Computed properties of Sc5BiSiSe3S2 (Cm)

Sc5BiSiSe3S2 was built from Y6SiSe3S2 (C2/m) by replacing 83.3% of the Y by Sc in an ordered pattern, then replacing Y by Bi.

Method
VASP relaxed the cell in r2SCAN, with PBE PAW potentials (Si, S, Sc_sv, Se, Bi_d), a 500 eV cutoff, Gaussian smearing of 0.1 eV. A copy was also relaxed with PBEsol (VASP) and the machine-learned potential PET-OMat-S.

Computing times, on virtual CPUs of a shared Intel Xeon server
Method | k-points | One run
r2SCAN (VASP) | 6×6×6 | not given
r2SCAN (GPAW) | 6×6×6 | 71 min on 8 CPUs
PBEsol (VASP) | 6×6×6 | not given
r2SCAN+rVV10 (VASP) | 6×6×6 | not given
TM (VASP) | 6×6×6 | not given
PET-OMat-S | n/a | under 1 s on 1 CPU
One run is the wall time to compute the 12-atom cell from scratch, at fixed geometry with those k-points, plus any analysis of its bands, orbitals and charges, which differs between methods.

The formation energy's elemental references include the S8 molecule. The density of states is a broadened average over interpolated bands, and can be 20% or more from the value at the Fermi level itself.

Structure
data_Sc5BiSiSe3S2
_symmetry_space_group_name_H-M 'Cm'
_symmetry_Int_Tables_number 8
_cell_length_a 6.797
_cell_length_b 12.041
_cell_length_c 6.823
_cell_angle_alpha 90
_cell_angle_beta 109.96
_cell_angle_gamma 90
loop_
_atom_site_label
_atom_site_fract_x
_atom_site_fract_y
_atom_site_fract_z
Si1 0.0498 0 0.9857
S1 0.4568 0.1944 0.0004
Se1 0.4865 0 0.4982
Se2 0.0171 0.1826 0.5326
Sc1 0.2869 0 0.7795
Bi1 0.7724 0 0.1524
Sc2 0.2248 0.1678 0.2394
Sc3 0.2535 0.349 0.7697

Properties
Method | Formation energy (eV/atom) | Volume per atom (Å³) | Bulk modulus (GPa) | Density of states within 0.4 eV of E_F (states/eV per atom)
r2SCAN | −1.476 | 21.87 | n/a | 0.31
PBEsol | −1.338 | 20.67 | n/a | 0.41
PET-OMat-S | −1.285 | 21.72 | 61 | n/a

It has no band gap in r2SCAN, and the states at the Fermi level are mainly Sc d. WC in the program GPAW has no result, as it didn't converge within the allowed steps.

Stability
At 0 K, PET-OMat-S finds no imaginary vibration at the zone centre.